Relaxed structures from a DFT study of interstitial K in HfO2 (Pca21)

They can include metastable forms and reference structures, such as a clean host or a free molecule. Learned potentials proposed many of the starting structures, and made any amorphous part.

A periodic cell (Hf32KO64, charge -3), relaxed in HSE06:
97
Lattice="10.4923 0 0 5.2462 -10.0601 0 5.2462 0 -10.1175" pbc="T T T"
Hf 15.87 -8.913 -10.053
Hf 13.276 -6.164 -10.073
Hf 18.542 -6.239 -10.108
Hf 15.954 -3.808 -10.061
Hf 10.662 -8.877 -10.047
Hf 10.539 -3.742 -9.966
O 17.114 -5.274 -8.863
O 19.744 -9.817 -8.784
O 11.942 -5.228 -8.787
O 9.358 -5.061 -8.836
O 14.568 -4.796 -8.783
O 8.844 -2.662 -8.807
O 11.948 -0.172 -8.832
O 6.65 -0.126 -8.824
O 9.231 -0.016 -8.807
O 6.158 -2.767 -8.385
O 11.186 -7.835 -8.295
O 8.53 -7.224 -8.252
O 13.846 -7.169 -8.319
O 11.3 -2.89 -8.252
O 13.829 -2.176 -8.271
O 16.386 -7.944 -8.224
Hf 7.763 -4.059 -7.597
Hf 12.984 -3.861 -7.564
Hf 18.189 -8.883 -7.534
Hf 10.35 -6.233 -7.496
Hf 15.559 -6.225 -7.548
Hf 10.49 -1.185 -7.531
Hf 5.013 -1.127 -7.542
Hf 12.914 -8.746 -7.433
Hf 7.781 -1.36 -7.421
O 9.037 -9.854 -6.266
O 14.419 -9.806 -6.341
O 6.477 -5.356 -6.291
O 11.722 -5.203 -6.279
O 9.083 -4.928 -6.263
O 14.366 -4.822 -6.272
O 6.351 -0.014 -6.325
O 11.732 -0.204 -6.244
O 9.731 -2.376 -6.062
O 7.021 -2.957 -6.033
O 12.413 -2.848 -5.754
O 7.139 -7.915 -5.7
O 12.362 -7.774 -5.697
O 9.743 -7.203 -5.709
O 14.982 -7.188 -5.732
O 4.515 -2.137 -5.735
Hf 5.473 -3.822 -5.075
Hf 10.632 -3.829 -5.071
Hf 10.647 -8.86 -4.971
Hf 15.832 -8.923 -5.017
Hf 7.993 -6.224 -4.985
Hf 13.296 -6.135 -4.975
Hf 13.259 -1.153 -5.015
K 7.996 -1.363 -4.632
O 9.183 -9.791 -3.77
O 6.62 -5.167 -3.76
O 11.878 -5.147 -3.766
O 11.88 -0.145 -3.753
O 14.522 -4.782 -3.748
O 9.225 -4.728 -3.74
O 11.726 -10.03 -3.623
O 14.599 -9.727 -3.572
O 6.031 -2.752 -3.321
O 11.128 -2.757 -3.33
O 3.323 -2.134 -3.255
O 5.965 -7.791 -3.23
O 11.199 -7.73 -3.198
O 8.552 -7.12 -3.16
O 13.788 -7.124 -3.175
Hf 5.069 -1.087 -2.554
Hf 12.938 -8.856 -2.461
Hf 7.659 -8.831 -2.502
Hf 5.066 -6.151 -2.481
Hf 10.297 -6.125 -2.473
Hf 12.929 -3.817 -2.539
O 8.56 -2.086 -2.461
Hf 7.626 -3.819 -2.371
Hf 10.333 -1.113 -2.399
O 9.123 -9.762 -1.248
O 6.394 -5.167 -1.205
O 11.702 -5.192 -1.245
O 3.766 -4.807 -1.22
O 9.072 -4.778 -1.179
O 6.463 -0.2 -1.185
O 1.222 -0.093 -1.242
O 14.335 -9.781 -1.138
O 12.325 -2.81 -0.874
O 4.579 -2.159 -0.888
O 7.145 -7.816 -0.693
O 4.523 -7.199 -0.705
O 9.803 -7.155 -0.65
O 12.365 -7.901 -0.646
O 7.11 -2.916 -0.524
O 9.936 -2.02 -0.425
Hf 2.819 -1.22 -0.072
Hf 8.067 -1.196 -0.017

A periodic cell (Hf32KO64, net moment 1 μB), relaxed in HSE06:
97
Lattice="10.4923 0 0 5.2462 -10.0601 0 5.2462 0 -10.1175" pbc="T T T"
Hf 8.081 -1.222 -10.065
K 13.755 -8.294 -9.198
O 9.648 -0.188 -9.073
O 11.917 -5.216 -8.952
O 19.885 -9.891 -8.868
O 17.163 -5.227 -8.876
O 14.499 -5.013 -8.919
O 9.292 -4.836 -8.892
O 12.101 -0.108 -8.901
O 6.767 -0.126 -8.772
O 11.241 -7.792 -8.408
O 11.231 -2.867 -8.37
O 16.284 -7.913 -8.315
O 8.565 -7.192 -8.321
O 5.954 -2.884 -8.32
O 8.577 -2.23 -8.293
O 13.867 -2.227 -8.345
Hf 18.229 -8.876 -7.58
Hf 10.309 -6.17 -7.621
Hf 7.703 -3.888 -7.599
Hf 12.962 -3.903 -7.627
Hf 5.09 -1.201 -7.587
Hf 10.368 -1.238 -7.555
Hf 15.567 -6.214 -7.469
O 13.6 -6.979 -7.245
Hf 12.527 -8.776 -7.074
O 9.059 -9.892 -6.352
O 14.286 -9.858 -6.385
O 11.717 -5.223 -6.371
O 9.102 -4.839 -6.36
O 11.71 -0.19 -6.352
O 6.494 -5.232 -6.349
O 14.415 -4.705 -6.347
O 6.403 -0.351 -6.171
O 12.379 -2.862 -5.854
O 7.194 -7.908 -5.794
O 9.821 -7.162 -5.779
O 7.187 -2.906 -5.762
O 4.525 -2.159 -5.78
O 9.775 -2.186 -5.756
O 15.248 -7.054 -5.471
O 12.472 -8.064 -5.16
Hf 15.916 -8.902 -5.065
Hf 8.048 -6.197 -5.081
Hf 13.36 -6.214 -5.128
Hf 10.674 -3.884 -5.072
Hf 5.418 -3.847 -5.081
Hf 8.044 -1.183 -5.063
Hf 13.268 -1.207 -5.092
Hf 10.566 -8.887 -4.949
O 9.187 -9.912 -3.797
O 14.517 -9.864 -3.828
O 11.895 -5.261 -3.842
O 6.649 -5.222 -3.839
O 9.259 -4.834 -3.841
O 14.502 -4.83 -3.832
O 6.614 -0.244 -3.757
O 11.872 -0.217 -3.814
O 8.578 -7.199 -3.292
O 5.943 -2.851 -3.275
O 11.204 -2.88 -3.267
O 3.317 -2.198 -3.292
O 5.942 -7.955 -3.234
O 13.8 -7.134 -3.153
O 8.6 -2.125 -3.24
O 11.087 -7.999 -3.019
Hf 7.693 -8.888 -2.555
Hf 12.964 -8.889 -2.619
Hf 5.063 -6.237 -2.596
Hf 12.954 -3.887 -2.565
Hf 7.684 -3.791 -2.638
Hf 5.049 -1.174 -2.559
Hf 10.334 -6.213 -2.544
Hf 10.361 -1.164 -2.537
O 6.448 -5.131 -1.379
O 9.123 -4.726 -1.371
O 14.369 -9.851 -1.302
O 9.104 -9.814 -1.269
O 11.724 -5.238 -1.29
O 3.857 -4.841 -1.302
O 6.542 -0.278 -1.295
O 1.262 -0.165 -1.242
O 7.126 -7.728 -0.863
O 4.521 -2.207 -0.819
O 12.501 -7.915 -0.723
O 4.578 -7.166 -0.716
O 9.768 -7.127 -0.707
O 1.945 -2.898 -0.717
O 7.21 -2.885 -0.737
O 9.865 -2.155 -0.722
Hf 7.966 -5.94 -0.269
Hf 10.865 -8.959 -0.116
Hf 5.404 -3.823 -0.051
Hf 5.422 -8.87 -0.029
Hf 13.313 -6.186 -0.039
Hf 10.707 -3.876 0.001
Hf 8.116 -1.197 -0.029

A periodic cell (Hf32KO64, charge -1, net moment 2 μB), relaxed in HSE06:
97
Lattice="10.4923 0 0 5.2462 -10.0601 0 5.2462 0 -10.1175" pbc="T T T"
Hf 13.278 -6.214 -10.088
O 19.811 -9.866 -8.857
O 14.31 -9.593 -8.916
O 17.094 -5.312 -8.855
O 14.51 -4.809 -8.869
O 6.619 -0.231 -8.859
O 12.081 -0.036 -8.932
O 11.863 -5.18 -8.809
O 9.278 -4.771 -8.844
O 11.279 -2.664 -8.495
O 8.607 -7.209 -8.377
O 11.183 -7.908 -8.294
O 16.387 -7.948 -8.252
O 5.893 -2.897 -8.277
O 8.626 -2.08 -8.316
O 13.825 -2.14 -8.274
O 13.729 -7.112 -8.219
Hf 10.396 -0.837 -7.972
Hf 7.545 -3.921 -7.692
Hf 12.894 -8.895 -7.563
Hf 18.257 -8.842 -7.589
Hf 15.516 -6.226 -7.588
Hf 12.965 -3.835 -7.603
Hf 5.085 -1.158 -7.61
Hf 10.306 -6.222 -7.527
K 9.928 -3.167 -6.672
O 8.781 -5.16 -6.503
O 14.374 -10.002 -6.363
O 11.73 -0.177 -6.424
O 9.112 -9.863 -6.339
O 6.316 -5.147 -6.344
O 14.26 -4.837 -6.316
O 6.47 -0.187 -6.322
O 11.63 -5.155 -6.221
O 12.395 -2.778 -5.852
O 7.156 -7.89 -5.785
O 9.798 -7.254 -5.76
O 15.021 -7.23 -5.762
O 7.352 -2.865 -5.774
O 4.578 -2.153 -5.757
O 12.419 -7.901 -5.725
Hf 15.91 -8.949 -5.103
Hf 13.3 -1.135 -5.098
Hf 10.675 -8.909 -5.046
Hf 8.024 -6.245 -5.014
Hf 13.3 -6.219 -5.033
Hf 5.403 -3.847 -5.039
Hf 8.075 -1.161 -4.931
O 10.031 -1.956 -4.66
Hf 11.081 -3.766 -4.523
O 9.267 -9.866 -3.818
O 14.458 -9.737 -3.792
O 6.669 -5.228 -3.803
O 14.568 -4.857 -3.801
O 9.334 -4.836 -3.814
O 6.64 -0.204 -3.804
O 11.905 -0.193 -3.832
O 11.969 -5.387 -3.615
O 5.988 -7.91 -3.283
O 3.292 -2.132 -3.253
O 11.178 -7.952 -3.199
O 8.601 -7.213 -3.206
O 13.845 -7.189 -3.215
O 5.941 -2.891 -3.25
O 8.375 -2.026 -2.915
O 11.144 -3.054 -2.601
Hf 5.077 -1.178 -2.552
Hf 10.264 -1.192 -2.58
Hf 7.704 -8.912 -2.53
Hf 12.953 -8.88 -2.521
Hf 5.111 -6.246 -2.542
Hf 10.336 -6.235 -2.478
Hf 7.715 -3.879 -2.515
Hf 13.062 -3.843 -2.391
O 9.124 -9.888 -1.303
O 14.368 -9.864 -1.278
O 6.508 -5.258 -1.265
O 3.933 -4.905 -1.254
O 9.111 -4.845 -1.267
O 1.244 -0.232 -1.302
O 6.487 -0.236 -1.29
O 11.766 -5.272 -1.198
O 4.52 -2.224 -0.819
O 7.177 -7.917 -0.712
O 12.42 -7.888 -0.731
O 4.568 -7.235 -0.736
O 9.772 -7.176 -0.663
O 7.207 -2.939 -0.692
O 9.835 -2.101 -0.597
O 2.038 -2.959 -0.467
Hf 10.666 -3.855 -0.065
Hf 5.426 -8.929 -0.017
Hf 10.69 -8.903 -0.038
Hf 13.319 -6.222 -0.018
Hf 5.443 -3.853 -0.023
Hf 2.803 -1.158 -0.002
Hf 8.069 -1.211 -0.038

A periodic cell (Hf32KO64, charge +1), relaxed in DD-RSH-CAM:
97
Lattice="10.4923 0 0 5.2462 -10.0601 0 5.2462 0 -10.1175" pbc="T T T"
Hf 10.661 -8.871 -10.11
Hf 15.957 -3.867 -10.114
Hf 8.09 -1.236 -10.045
K 13.759 -8.31 -9.271
O 9.656 -0.188 -9.038
O 11.914 -5.222 -8.949
O 17.17 -5.216 -8.869
O 14.508 -5.005 -8.922
O 9.295 -4.853 -8.895
O 12.122 -0.102 -8.894
O 19.909 -9.918 -8.844
O 6.82 -0.129 -8.745
O 8.585 -7.215 -8.352
O 11.249 -2.867 -8.388
O 16.303 -7.901 -8.336
O 11.253 -7.843 -8.315
O 5.975 -2.858 -8.345
O 8.61 -2.255 -8.305
O 13.884 -2.238 -8.347
Hf 18.227 -8.87 -7.56
Hf 10.312 -6.174 -7.622
Hf 7.702 -3.881 -7.599
Hf 12.963 -3.901 -7.628
Hf 5.093 -1.208 -7.56
Hf 15.588 -6.209 -7.477
Hf 10.385 -1.267 -7.544
O 13.654 -7.006 -7.303
Hf 12.663 -8.797 -7.088
O 14.25 -9.868 -6.377
O 11.714 -5.212 -6.379
O 9.095 -4.851 -6.359
O 9.006 -9.894 -6.306
O 6.486 -5.196 -6.337
O 14.404 -4.716 -6.344
O 11.674 -0.17 -6.334
O 6.284 -0.138 -6.18
O 12.358 -2.842 -5.88
O 7.162 -7.872 -5.82
O 9.785 -7.217 -5.846
O 7.131 -2.821 -5.822
O 4.516 -2.155 -5.78
O 9.75 -2.188 -5.753
O 15.223 -7.065 -5.486
O 12.3 -7.952 -5.34
Hf 8.043 -6.193 -5.08
Hf 13.356 -6.196 -5.143
Hf 10.675 -3.879 -5.066
Hf 5.404 -3.842 -5.074
Hf 13.249 -1.219 -5.071
Hf 15.937 -8.88 -5.029
Hf 8.026 -1.194 -5.026
Hf 10.48 -8.851 -4.863
O 14.529 -9.873 -3.822
O 6.663 -5.209 -3.838
O 11.906 -5.244 -3.842
O 9.271 -4.856 -3.841
O 14.511 -4.845 -3.829
O 6.628 -0.205 -3.765
O 11.895 -0.197 -3.787
O 9.2 -9.939 -3.744
O 8.636 -7.264 -3.359
O 11.22 -2.862 -3.287
O 5.972 -2.835 -3.298
O 3.339 -2.22 -3.3
O 8.608 -2.134 -3.26
O 5.977 -7.929 -3.24
O 13.805 -7.183 -3.223
O 11.119 -7.988 -3.041
Hf 12.987 -8.904 -2.577
Hf 5.053 -6.241 -2.593
Hf 12.958 -3.885 -2.556
Hf 7.691 -3.795 -2.626
Hf 7.698 -8.887 -2.517
Hf 10.346 -6.207 -2.532
Hf 5.061 -1.199 -2.532
Hf 10.372 -1.164 -2.523
O 6.446 -5.132 -1.378
O 9.118 -4.741 -1.378
O 14.372 -9.87 -1.278
O 11.721 -5.23 -1.286
O 3.85 -4.868 -1.305
O 6.544 -0.281 -1.288
O 9.105 -9.831 -1.239
O 1.249 -0.146 -1.217
O 7.111 -7.713 -0.853
O 4.52 -2.225 -0.82
O 12.488 -7.912 -0.737
O 4.564 -7.194 -0.733
O 9.754 -7.135 -0.735
O 1.94 -2.888 -0.733
O 7.205 -2.889 -0.745
O 9.852 -2.173 -0.744
Hf 7.968 -5.928 -0.26
Hf 10.882 -8.975 -0.091
Hf 13.308 -6.194 -0.028
Hf 5.401 -3.835 -0.046
Hf 8.122 -1.217 -0.011

A periodic cell (Hf32KO64, charge -1), relaxed in DD-RSH-CAM:
97
Lattice="10.4923 0 0 5.2462 -10.0601 0 5.2462 0 -10.1175" pbc="T T T"
Hf 8.068 -1.176 -10.103
O 19.785 -9.88 -8.86
O 14.533 -9.766 -8.909
O 17.092 -5.277 -8.883
O 9.282 -4.797 -8.857
O 14.515 -4.835 -8.896
O 11.95 -0.09 -8.921
O 11.876 -5.193 -8.842
O 6.668 -0.194 -8.849
O 11.236 -2.716 -8.471
O 8.617 -7.252 -8.399
O 11.2 -7.919 -8.3
O 16.437 -7.875 -8.328
O 13.769 -7.199 -8.311
O 5.865 -2.874 -8.281
O 13.811 -2.153 -8.317
O 8.598 -2.105 -8.267
Hf 10.442 -0.923 -7.821
Hf 7.499 -3.904 -7.696
Hf 12.922 -8.908 -7.553
Hf 18.235 -8.867 -7.557
Hf 15.51 -6.218 -7.614
Hf 12.936 -3.836 -7.627
Hf 5.03 -1.15 -7.571
Hf 10.29 -6.258 -7.532
K 9.851 -3.275 -6.671
O 8.723 -5.222 -6.548
O 6.269 -5.128 -6.371
O 11.631 -0.082 -6.419
O 9.085 -0.007 -6.36
O 9.059 -9.918 -6.318
O 14.212 -4.863 -6.337
O 6.432 -0.195 -6.312
O 11.615 -5.148 -6.249
O 12.25 -2.665 -6.066
O 7.144 -7.86 -5.808
O 12.411 -7.91 -5.777
O 9.796 -7.278 -5.775
O 14.992 -7.262 -5.823
O 7.336 -2.88 -5.761
O 4.528 -2.21 -5.72
Hf 15.912 -8.913 -5.063
Hf 10.64 -8.939 -5.041
Hf 8.039 -6.252 -5.003
Hf 13.283 -6.225 -5.049
Hf 5.412 -3.871 -5.02
Hf 13.293 -1.377 -4.863
Hf 8.062 -1.179 -4.907
O 10.028 -1.957 -4.685
Hf 11.143 -3.694 -4.592
O 9.303 -9.904 -3.781
O 14.469 -9.747 -3.789
O 6.684 -5.215 -3.812
O 14.591 -4.881 -3.811
O 9.332 -4.835 -3.833
O 6.66 -0.178 -3.787
O 11.91 -0.196 -3.806
O 11.975 -5.34 -3.663
O 6.022 -7.883 -3.3
O 13.87 -7.189 -3.251
O 11.212 -7.914 -3.231
O 8.633 -7.234 -3.225
O 5.943 -2.87 -3.241
O 3.355 -2.038 -2.96
O 8.379 -2.013 -2.921
O 11.074 -3.101 -2.555
Hf 10.277 -1.203 -2.565
Hf 7.73 -8.925 -2.524
Hf 12.977 -8.857 -2.53
Hf 5.12 -6.232 -2.537
Hf 10.353 -6.187 -2.534
Hf 7.728 -3.869 -2.523
Hf 5.147 -1.142 -2.47
Hf 13.026 -3.821 -2.432
O 14.384 -9.857 -1.28
O 9.146 -9.826 -1.261
O 6.521 -5.239 -1.284
O 3.948 -4.866 -1.272
O 9.11 -4.839 -1.286
O 1.253 -0.224 -1.284
O 6.517 -0.152 -1.259
O 11.782 -5.271 -1.223
O 4.573 -7.224 -0.753
O 7.176 -7.905 -0.731
O 12.44 -7.859 -0.741
O 9.79 -7.144 -0.707
O 7.199 -2.912 -0.704
O 4.612 -2.111 -0.654
O 9.825 -2.087 -0.602
O 2.047 -2.95 -0.461
Hf 10.708 -8.79 -0.059
Hf 10.671 -3.845 -0.1
Hf 5.436 -8.918 -0.009
Hf 8.031 -6.197 0.001
Hf 13.337 -6.19 -0.013
Hf 5.44 -3.854 -0.023
Hf 8.079 -1.199 -0.035

A periodic cell (Hf32KO64, charge -2, net moment 1 μB), relaxed in DD-RSH-CAM:
97
Lattice="10.4923 0 0 5.2462 -10.0601 0 5.2462 0 -10.1175" pbc="T T T"
Hf 15.891 -8.896 -10.058
Hf 13.279 -6.169 -10.068
Hf 18.544 -6.233 -10.104
Hf 10.664 -8.869 -10.043
Hf 10.546 -3.758 -9.985
Hf 15.952 -3.805 -10.036
O 17.125 -5.263 -8.858
O 19.771 -9.829 -8.778
O 11.937 -5.229 -8.789
O 9.348 -5.033 -8.821
O 14.566 -4.809 -8.779
O 8.78 -2.607 -8.787
O 6.7 -0.175 -8.81
O 11.972 -0.16 -8.829
O 9.271 -0.028 -8.824
O 11.198 -7.851 -8.298
O 8.549 -7.228 -8.275
O 13.855 -7.187 -8.333
O 11.281 -2.883 -8.278
O 6.145 -2.772 -8.329
O 13.817 -2.182 -8.273
O 16.402 -7.934 -8.242
Hf 7.754 -4.065 -7.572
Hf 12.965 -3.868 -7.56
Hf 18.201 -8.872 -7.529
Hf 10.345 -6.241 -7.501
Hf 15.553 -6.232 -7.539
Hf 10.527 -1.173 -7.536
Hf 4.973 -1.147 -7.536
Hf 12.92 -8.74 -7.423
Hf 7.797 -1.378 -7.349
O 14.411 -9.838 -6.36
O 6.329 -0.015 -6.353
O 9.016 -9.884 -6.27
O 6.459 -5.337 -6.292
O 11.7 -5.19 -6.281
O 9.07 -4.953 -6.261
O 14.341 -4.838 -6.271
O 11.723 -0.188 -6.24
O 9.686 -2.398 -6.127
O 7.015 -2.958 -6
O 14.961 -7.208 -5.75
O 12.373 -2.822 -5.783
O 7.126 -7.902 -5.717
O 12.351 -7.77 -5.713
O 9.726 -7.226 -5.733
O 4.489 -2.157 -5.741
Hf 5.457 -3.827 -5.06
Hf 10.619 -3.824 -5.078
Hf 10.646 -8.858 -4.969
Hf 15.832 -8.916 -5.007
Hf 7.986 -6.227 -4.979
Hf 13.283 -6.137 -4.968
Hf 13.246 -1.155 -5
K 8.016 -1.384 -4.591
O 9.201 -9.802 -3.772
O 6.62 -5.163 -3.758
O 11.878 -5.124 -3.769
O 14.517 -4.789 -3.744
O 9.229 -4.726 -3.74
O 11.892 -0.124 -3.745
O 11.739 -10.023 -3.631
O 14.614 -9.735 -3.568
O 11.126 -2.735 -3.352
O 6.038 -2.752 -3.316
O 5.979 -7.783 -3.243
O 11.213 -7.717 -3.216
O 8.57 -7.123 -3.177
O 13.804 -7.129 -3.188
O 3.325 -2.131 -3.246
Hf 5.093 -1.088 -2.56
Hf 12.949 -8.852 -2.464
Hf 7.668 -8.816 -2.505
Hf 5.07 -6.152 -2.48
Hf 10.307 -6.12 -2.472
Hf 12.929 -3.813 -2.529
Hf 7.636 -3.821 -2.363
O 8.565 -2.075 -2.419
Hf 10.345 -1.111 -2.38
O 9.116 -9.793 -1.257
O 6.393 -5.156 -1.207
O 11.695 -5.162 -1.242
O 3.767 -4.815 -1.219
O 9.072 -4.788 -1.173
O 6.463 -0.186 -1.189
O 1.244 -0.093 -1.224
O 14.345 -9.781 -1.133
O 12.33 -2.781 -0.868
O 4.563 -2.166 -0.889
O 12.368 -7.884 -0.665
O 7.144 -7.814 -0.704
O 4.527 -7.198 -0.704
O 9.796 -7.169 -0.672
O 7.101 -2.913 -0.529
O 9.945 -2.02 -0.403
Hf 2.847 -1.193 -0.11
Hf 8.073 -1.202 -0.027

A periodic cell (Hf32KO64, charge -3), relaxed in DD-RSH-CAM:
97
Lattice="10.4923 0 0 5.2462 -10.0601 0 5.2462 0 -10.1175" pbc="T T T"
Hf 15.869 -8.913 -10.051
Hf 13.272 -6.167 -10.065
Hf 18.54 -6.242 -10.101
Hf 15.952 -3.805 -10.051
Hf 10.66 -8.878 -10.041
Hf 10.536 -3.738 -9.959
O 17.125 -5.262 -8.858
O 19.751 -9.827 -8.78
O 11.949 -5.214 -8.785
O 9.36 -5.063 -8.832
O 14.574 -4.807 -8.779
O 8.845 -2.662 -8.802
O 11.954 -0.162 -8.825
O 6.658 -0.115 -8.821
O 9.245 -0.028 -8.809
O 6.166 -2.756 -8.394
O 11.196 -7.823 -8.305
O 8.54 -7.233 -8.263
O 13.856 -7.175 -8.326
O 11.309 -2.877 -8.263
O 13.838 -2.184 -8.278
O 16.397 -7.933 -8.236
Hf 7.765 -4.052 -7.586
Hf 12.984 -3.858 -7.558
Hf 18.193 -8.881 -7.528
Hf 10.351 -6.235 -7.492
Hf 15.561 -6.228 -7.54
Hf 10.496 -1.183 -7.521
Hf 5.012 -1.129 -7.535
Hf 12.916 -8.74 -7.43
Hf 7.785 -1.357 -7.423
O 9.028 -9.866 -6.264
O 14.42 -9.805 -6.346
O 6.47 -5.344 -6.288
O 11.713 -5.192 -6.279
O 9.076 -4.939 -6.262
O 14.357 -4.831 -6.269
O 6.345 -0.002 -6.332
O 11.729 -0.193 -6.239
O 9.727 -2.387 -6.069
O 7.006 -2.954 -6.037
O 12.402 -2.837 -5.767
O 7.13 -7.906 -5.712
O 12.351 -7.763 -5.708
O 9.733 -7.214 -5.721
O 14.972 -7.194 -5.741
O 4.502 -2.146 -5.744
Hf 5.468 -3.82 -5.066
Hf 10.633 -3.829 -5.066
Hf 10.646 -8.859 -4.965
Hf 15.831 -8.919 -5.01
Hf 7.99 -6.227 -4.98
Hf 13.293 -6.137 -4.969
Hf 13.255 -1.153 -5.008
K 7.99 -1.357 -4.634
O 9.192 -9.804 -3.767
O 6.627 -5.159 -3.759
O 11.889 -5.135 -3.764
O 11.889 -0.133 -3.75
O 14.528 -4.796 -3.745
O 9.238 -4.746 -3.74
O 11.726 -10.021 -3.615
O 14.609 -9.733 -3.566
O 6.034 -2.749 -3.323
O 11.139 -2.75 -3.34
O 3.33 -2.143 -3.263
O 5.975 -7.784 -3.239
O 11.209 -7.72 -3.208
O 8.562 -7.132 -3.173
O 13.798 -7.133 -3.185
Hf 12.943 -8.857 -2.457
Hf 7.663 -8.832 -2.494
Hf 5.069 -6.156 -2.474
Hf 10.3 -6.129 -2.466
Hf 12.934 -3.817 -2.53
O 8.572 -2.099 -2.476
Hf 5.073 -1.089 -2.546
Hf 7.628 -3.819 -2.366
Hf 10.334 -1.118 -2.394
O 9.119 -9.773 -1.245
O 6.385 -5.158 -1.204
O 11.691 -5.181 -1.242
O 3.758 -4.822 -1.218
O 9.061 -4.792 -1.177
O 6.458 -0.192 -1.181
O 1.214 -0.085 -1.24
O 14.328 -9.795 -1.134
O 12.316 -2.804 -0.88
O 4.567 -2.17 -0.893
O 12.358 -7.893 -0.656
O 7.137 -7.808 -0.703
O 4.513 -7.208 -0.711
O 9.793 -7.164 -0.66
O 7.1 -2.904 -0.536
O 9.925 -2.029 -0.432
Hf 2.815 -1.225 -0.064
Hf 8.065 -1.196 -0.007

A periodic cell (Hf32KO64, net moment 1 μB), relaxed in DD-RSH-CAM:
97
Lattice="10.4923 0 0 5.2462 -10.0601 0 5.2462 0 -10.1175" pbc="T T T"
Hf 15.952 -3.872 -10.112
Hf 8.081 -1.225 -10.062
K 13.755 -8.298 -9.207
O 9.65 -0.191 -9.071
O 19.894 -9.905 -8.867
O 11.922 -5.196 -8.949
O 17.174 -5.212 -8.876
O 14.505 -5.017 -8.918
O 9.3 -4.849 -8.889
O 12.111 -0.092 -8.904
O 6.773 -0.121 -8.775
O 11.248 -7.787 -8.412
O 11.237 -2.853 -8.376
O 13.874 -2.235 -8.355
O 16.287 -7.905 -8.323
O 8.573 -7.203 -8.331
O 5.964 -2.875 -8.329
O 8.585 -2.241 -8.307
Hf 18.23 -8.874 -7.57
Hf 10.309 -6.174 -7.613
Hf 7.704 -3.886 -7.591
Hf 12.961 -3.896 -7.617
Hf 5.091 -1.208 -7.579
Hf 15.563 -6.216 -7.463
Hf 10.363 -1.24 -7.547
O 13.603 -6.983 -7.251
Hf 12.534 -8.779 -7.077
O 14.277 -9.872 -6.375
O 11.711 -5.215 -6.371
O 9.092 -4.851 -6.359
O 11.699 -0.181 -6.351
O 9.049 -9.904 -6.349
O 6.484 -5.223 -6.346
O 14.408 -4.715 -6.34
O 6.398 -0.342 -6.17
O 12.369 -2.853 -5.862
O 7.185 -7.9 -5.803
O 9.808 -7.17 -5.788
O 7.173 -2.899 -5.773
O 4.515 -2.168 -5.789
O 9.761 -2.198 -5.766
O 15.241 -7.061 -5.478
O 12.462 -8.056 -5.177
Hf 15.915 -8.9 -5.054
Hf 8.043 -6.199 -5.074
Hf 13.361 -6.219 -5.124
Hf 10.672 -3.882 -5.066
Hf 5.413 -3.847 -5.076
Hf 8.037 -1.187 -5.058
Hf 13.265 -1.21 -5.083
Hf 10.567 -8.883 -4.946
O 9.197 -9.921 -3.795
O 14.522 -9.873 -3.823
O 6.657 -5.211 -3.834
O 11.904 -5.249 -3.839
O 9.269 -4.845 -3.84
O 14.512 -4.843 -3.827
O 6.621 -0.233 -3.754
O 11.88 -0.207 -3.81
O 8.589 -7.209 -3.302
O 11.215 -2.87 -3.278
O 5.955 -2.843 -3.285
O 3.33 -2.207 -3.302
O 8.609 -2.135 -3.251
O 5.957 -7.944 -3.241
O 13.813 -7.146 -3.164
O 11.099 -7.988 -3.032
Hf 12.967 -8.887 -2.613
Hf 5.065 -6.24 -2.586
Hf 12.958 -3.884 -2.56
Hf 7.687 -3.787 -2.631
Hf 5.056 -1.176 -2.554
Hf 7.699 -8.886 -2.547
Hf 10.336 -6.216 -2.536
Hf 10.362 -1.166 -2.531
O 6.447 -5.125 -1.369
O 9.111 -4.738 -1.369
O 14.363 -9.863 -1.299
O 9.101 -9.826 -1.267
O 11.718 -5.226 -1.288
O 3.85 -4.852 -1.297
O 6.536 -0.265 -1.292
O 1.254 -0.152 -1.244
O 7.125 -7.725 -0.862
O 4.514 -2.215 -0.827
O 12.49 -7.907 -0.732
O 4.57 -7.176 -0.722
O 9.76 -7.133 -0.715
O 1.935 -2.888 -0.729
O 7.199 -2.874 -0.748
O 9.853 -2.165 -0.734
Hf 7.961 -5.939 -0.26
Hf 10.867 -8.956 -0.108
Hf 5.42 -8.871 -0.021
Hf 13.311 -6.189 -0.031
Hf 5.402 -3.819 -0.041
Hf 8.114 -1.199 -0.025
